Computed properties of Hf6CrSn2 (P-62m)

The starting structure is a calculated one from the Alexandria database (agm002334491).

How was it computed?
r2SCAN: meta-GGA DFT (VASP), gave the structure
PBEsol: plane-wave DFT (VASP), relaxed for itself
MACE-MPA-0: machine-learned potential, relaxed for itself

Computing times, on virtual CPUs of a shared Intel Xeon server
Method | k-points | One run
r2SCAN (VASP) | 5×5×9 | not given
PBEsol (VASP) | 5×5×9 | not given
r2SCAN+rVV10 (VASP) | 5×5×9 | not given
MS1 (VASP) | 5×5×9 | not given
MACE-MPA-0 | n/a | under 1 s on 1 CPU
PBEsol+DMFT (w2dynamics) | 10×6×6 | 8 min on 8 CPUs
One run is the wall time to compute the 9-atom cell from scratch, at fixed geometry with those k-points, plus any analysis of its bands, orbitals and charges, which differs between methods. DMFT's k-points and times are for primitive cells, which can have fewer atoms, and one run covers its bands and all the iterations of its loop.

The properties listed below are for a state with no moment on Cr. Optical values are for the mean permittivity over polarisations, from direct transitions, broadened by 0.1 eV or more, and lack excitons, local fields and phonons. They have a k-mesh of their own (8×8×12), which can leave them a few per cent off. Free electrons have Gaussian fillings of 0.2 eV here, and an assumed damping of 0.1 eV. In tests on known metals, the reflectance of orange or red light was typically 5 points off, but up to 30 in coloured ones such as copper and gold. In tests on known crystals, the index and extinction at 193 nm were typically 0.1 off, and at times 0.6.

Where are the atoms?
The crystal is hexagonal (P-62m). Its primitive cell in POSCAR format:
Hf6CrSn2
1.0
-3.9425 0 6.8286
7.885 0 0
0 3.4828 0
Cr Sn Hf
1 2 6
Direct
0 0 0
0.6667 0.3333 0.5
0.3333 0.6667 0.5
0 0.6216 0
0.6216 0 0
0.3784 0.3784 0
0 0.2446 0.5
0.2446 0 0.5
0.7554 0.7554 0.5

What does the calculation predict?
Formation energy (eV/atom): r2SCAN gives −0.225, PBEsol gives −0.278, MACE-MPA-0 gives −0.256
Volume per atom (Å³): r2SCAN gives 20.84, PBEsol gives 20.34, MACE-MPA-0 gives 20.86
Reflectance at 589 nm (%): r2SCAN gives 48.3, PBEsol gives 51.4
Refractive index at 589 nm: r2SCAN gives 3.29, PBEsol gives 3.37
Extinction coefficient at 193 nm: r2SCAN gives 2.04, PBEsol gives 2.21
Bulk modulus (GPa): MACE-MPA-0 gives 103

It has no band gap in r2SCAN, and the states at the Fermi level are mainly Hf d and Cr d. Dynamical mean-field theory (PBEsol+DMFT in w2dynamics; U = 4.5 eV and J = 0.7 eV on Cr d) describes the paramagnet at 600 K. Such results depend on U and J. The paramagnet is a Fermi liquid. It has a mass enhancement of 1.0 and no large unscreened d moment.

What is known of its stability?
At 0 K, MACE-MPA-0 finds no imaginary vibration in a supercell of 18 atoms.